Crystal record: Co2Ni3Pd3 (P2/m)

Co2Ni3Pd3 was built from CoNi3 (R-3m; itself made from Ni3Fe by substitution) by replacing 50% of the Ni by Pd in an ordered pattern.

We optimised the atoms and lattice with plane-wave PBEsol in VASP, keeping the symmetry. We then ran r2SCAN (VASP) on the result. For comparison we relaxed it with the machine-learned potential MACE-MPA-0.

Computing times, on virtual CPUs of a shared AMD EPYC server
Method | k-points | One run
PBEsol (VASP) | 15×9×5 | not given
r2SCAN (VASP) | 15×9×5 | not given
MACE-MPA-0 | n/a | 1 s on 1 CPU
PBEsol+DMFT (w2dynamics) | 14×8×4 | 22 min on 16 CPUs
One run is the wall time to compute the 8-atom cell from scratch, at fixed geometry with those k-points, plus any analysis of its bands, orbitals and charges, which differs between methods. DMFT's k-points and times are for primitive cells, which can have fewer atoms, and one run covers its bands and all the iterations of its loop.

The density of states is a broadened average over interpolated bands, and can be 20% or more from the value at the Fermi level itself. The spins were started parallel, and another order may lie lower.

The crystal is monoclinic (P2/m). Its primitive cell in POSCAR format:
Co2Ni3Pd3
1.0
-1.3082 -2.2659 0
-3.8059 2.1973 0.0926
1.4205 -0.8201 -8.4496
Co Ni Pd
2 3 3
Direct
0 0 0
0.5 0.5 0
0 0.7582 0.236
0 0.5 0.5
0 0.2418 0.764
0.5 0.2655 0.2449
0.5 0 0.5
0.5 0.7345 0.7551

At 0 K, MACE-MPA-0 finds no imaginary vibration in a supercell of 64 atoms. In PBEsol it is unstable against its elements.

Formation energy (eV/atom): PBEsol gives 0.045, MACE-MPA-0 gives 0.047
Spin moment per atom (μB): PBEsol gives 0.83, r2SCAN gives 0.89
Volume per atom (Å³): PBEsol gives 12.10, MACE-MPA-0 gives 12.77
Bulk modulus (GPa): MACE-MPA-0 gives 181
Density of states within 0.4 eV of E_F (states/eV per atom): PBEsol gives 1.27, r2SCAN gives 1.00

It has no band gap in PBEsol, and the states at the Fermi level are mainly Ni d, Co d and Pd d. Dynamical mean-field theory (PBEsol+DMFT in w2dynamics; U = 7.3 eV and J = 0.88 eV on Co d; U = 8.5 eV and J = 0.93 eV on Ni d; U = 5.1 eV and J = 0.7 eV on Pd d) describes the paramagnet at 600 K. Such results depend on U and J. The paramagnet is a metal whose quasiparticles are damped, so its mass enhancement is rough. It has a mass enhancement of 3.5 and unscreened d moments of up to 1.6 μB.